NaRhPtBi (F-43m)

NaRhPtBi was derived from LiRhPdBi (F-43m; itself made from LiPd2Sn by substitution) by replacing Pd by Cu, then replacing Cu by Pt, then replacing Li by Na.

Method
We optimised the atoms and lattice with plane-wave PBEsol in Quantum ESPRESSO, keeping the symmetry. For comparison we relaxed it with the machine-learned potential MACE-MPA-0.

Computing times, on virtual CPUs of a shared server
Method | k-points | One run
PBEsol (Quantum ESPRESSO) | 10×10×10 | 1.8 min on 4 CPUs
MACE-MPA-0 | n/a | under 1 s on 1 CPU
One run is the wall time to compute the 4-atom cell from scratch, at fixed geometry with those k-points, plus any analysis of its bands, orbitals and charges, which differs between methods.

A machine-learned potential finds that this structure, once disturbed, distorts and gains at least 44 meV per atom. The density of states is a broadened average over interpolated bands, and can be 20% or more from the value at the Fermi level itself. The Fermi velocity is from interpolated bands, which at times puts it 10 to 20% too low.

Structure
The crystal is cubic (F-43m). Its primitive cell in POSCAR format:
NaRhPtBi
1.0
0 3.2841 3.2841
3.2841 0 3.2841
3.2841 3.2841 0
Na Rh Pt Bi
1 1 1 1
Direct
0.5 0.5 0.5
0.25 0.25 0.25
0.75 0.75 0.75
0 0 0

Properties
Method | Formation energy (eV/atom) | Volume per atom (Å³) | Density of states at E_F (states/eV per atom) | Mean Fermi velocity (10⁵ m/s)
PBEsol | 0.052 | 17.71 | 0.89 | 2.6
MACE-MPA-0 | −0.062 | 18.42 | n/a | n/a

It has no band gap in PBEsol, and the states at the Fermi level are mainly Rh d and Pt d.

Stability
At 0 K, MACE-MPA-0 finds almost no stiffness against one strain. In PBEsol it is unstable against its elements.